Relaxed structures: HfPtPd2

One point defect at a time was put into HfPtPd2: Hf vacancy; Hf-on-Pt antisite. The perfect cell has 32 atoms. Its lattice was held, and the atoms relaxed.

HfPtPd2 (P4/mmm), relaxed in r2SCAN+D3(BJ)-ATM:
{"group": "P4/mmm", "cell": {"a": 3.961, "c": 4.018}, "sites": [["Hf", "1a", 0, 0, 0], ["Pd", "2e", 0, 0.5, 0.5], ["Pt", "1c", 0.5, 0.5, 0]]}

A neutral Hf vacancy in HfPtPd2 (P4/mmm), 32-atom cell, relaxed in r2SCAN:
{"group": "I4/mmm", "cell": {"a": 11.227, "c": 8.058}, "sites": [["Hf", "2b", 0, 0, 0.5], ["Hf", "4c", 0, 0.5, 0], ["Hf", "8h", 0.2485, 0.2485, 0.5], ["Pd", "16k", 0.125, 0.375, 0.25], ["Pd", "16m", 0.1247, 0.1247, 0.2477], ["Pt", "8i", 0, 0.2509, 0], ["Pt", "8j", 0, 0.2497, 0.5]]}

A neutral Hf vacancy in HfPtPd2 (P4/mmm), 32-atom cell, relaxed in PBEsol:
{"group": "I4/mmm", "cell": {"a": 11.172, "c": 7.994}, "sites": [["Hf", "2b", 0, 0, 0.5], ["Hf", "4c", 0, 0.5, 0], ["Hf", "8h", 0.2489, 0.2489, 0.5], ["Pd", "16k", 0.1251, 0.3749, 0.25], ["Pd", "16m", 0.1244, 0.1244, 0.2477], ["Pt", "8i", 0, 0.2498, 0], ["Pt", "8j", 0, 0.2498, 0.5]]}

A neutral Hf-on-Pt antisite in HfPtPd2 (P4/mmm), 32-atom cell, relaxed in r2SCAN:
{"group": "I4/mmm", "cell": {"a": 11.227, "c": 8.058}, "sites": [["Hf", "2a", 0, 0, 0], ["Hf", "8i", 0, 0.262, 0], ["Hf", "8j", 0, 0.2459, 0.5], ["Pd", "16k", 0.125, 0.375, 0.25], ["Pd", "16m", 0.1265, 0.1265, 0.245], ["Pt", "2b", 0, 0, 0.5], ["Pt", "4c", 0, 0.5, 0], ["Pt", "8h", 0.2498, 0.2498, 0]]}

A neutral Hf-on-Pt antisite in HfPtPd2 (P4/mmm), 32-atom cell, relaxed in PBEsol:
{"group": "I4/mmm", "cell": {"a": 11.172, "c": 7.994}, "sites": [["Hf", "2a", 0, 0, 0], ["Hf", "8i", 0, 0.2604, 0], ["Hf", "8j", 0, 0.2468, 0.5], ["Pd", "16k", 0.1249, 0.3751, 0.25], ["Pd", "16m", 0.1267, 0.1267, 0.2469], ["Pt", "2b", 0, 0, 0.5], ["Pt", "4c", 0, 0.5, 0], ["Pt", "8h", 0.2492, 0.2492, 0]]}

A neutral Hf-on-Pt antisite in HfPtPd2 (P4/mmm), 32-atom cell, relaxed in r2SCAN+D3(BJ)-ATM:
{"group": "I4/mmm", "cell": {"a": 11.205, "c": 8.035}, "sites": [["Hf", "2a", 0, 0, 0], ["Hf", "8i", 0, 0.2619, 0], ["Hf", "8j", 0, 0.246, 0.5], ["Pd", "16k", 0.125, 0.375, 0.25], ["Pd", "16m", 0.1265, 0.1265, 0.2451], ["Pt", "2b", 0, 0, 0.5], ["Pt", "4c", 0, 0.5, 0], ["Pt", "8h", 0.2498, 0.2498, 0]]}
